AuInTe2 (I-42m)

The starting structure is a calculated one from the Open Quantum Materials Database.

Method
r2SCAN: meta-GGA DFT (our DFT code), gave the structure
HSE06: hybrid DFT (our DFT code), at the r2SCAN geometry
PBEsol: plane-wave DFT (our DFT code), relaxed for itself
PBEsol+SOC: plane-wave DFT (VASP), at the r2SCAN geometry

Computing times, on virtual CPUs of a shared AMD EPYC server
Method | k-points | One run
r2SCAN (our DFT code) | 5×5×5 | 88 s on 1 CPU
PBEsol (our DFT code) | 5×5×5 | 51 s on 1 CPU
PBEsol+SOC (VASP) | 5×5×5 | not given
MS2 (GPAW) | 5×5×5 | not given
mBEEF (VASP) | 5×5×5 | not given
HSE06 (our DFT code) | 3×3×3 | 44 s on 2 CPUs
DD-r2SCANH (our DFT code) | 3×3×3 | 69 s on 2 CPUs
One run is the wall time to compute the 8-atom cell from scratch, at fixed geometry with those k-points, plus any analysis of its bands, orbitals and charges, which differs between methods. One run of DD-r2SCANH (our DFT code) leaves out the run for its permittivity.

Properties
Property | Method and value
Band gap (eV) | r2SCAN gives 1.39, HSE06 gives 1.80, PBEsol gives 1.08, PBEsol+SOC gives 0.97
Formation energy (eV/atom) | r2SCAN gives −0.334, PBEsol gives −0.167
Volume per atom (Å³) | r2SCAN gives 34.87, PBEsol gives 32.98
Mean static permittivity | r2SCAN gives 10.5
Bulk modulus (GPa) | PBEsol gives 19
Harmonic-mean electron mass (m_e) | r2SCAN gives 0.274, PBEsol gives 0.235
Harmonic-mean hole mass (m_e) | r2SCAN gives 0.44, PBEsol gives 0.37
Long-wavelength refractive index | r2SCAN gives 2.84
Shear modulus (GPa) | PBEsol gives 7

In r2SCAN the gap is indirect; the valence edge is mainly Te p; the conduction edge is mainly In s and Te p.

Stability
At 0 K, r2SCAN finds no imaginary vibration at the zone centre.

Structure
Tetragonal, I-42m (No. 121), with a = 6.298 Å, c = 14.066 Å
In 4d (0, 1/2, 1/4)
Te 8i (0.212, 0.212, 0.3751)
Au 4e (0, 0, 0.1025)

In has 4 Te at 2.86 Å.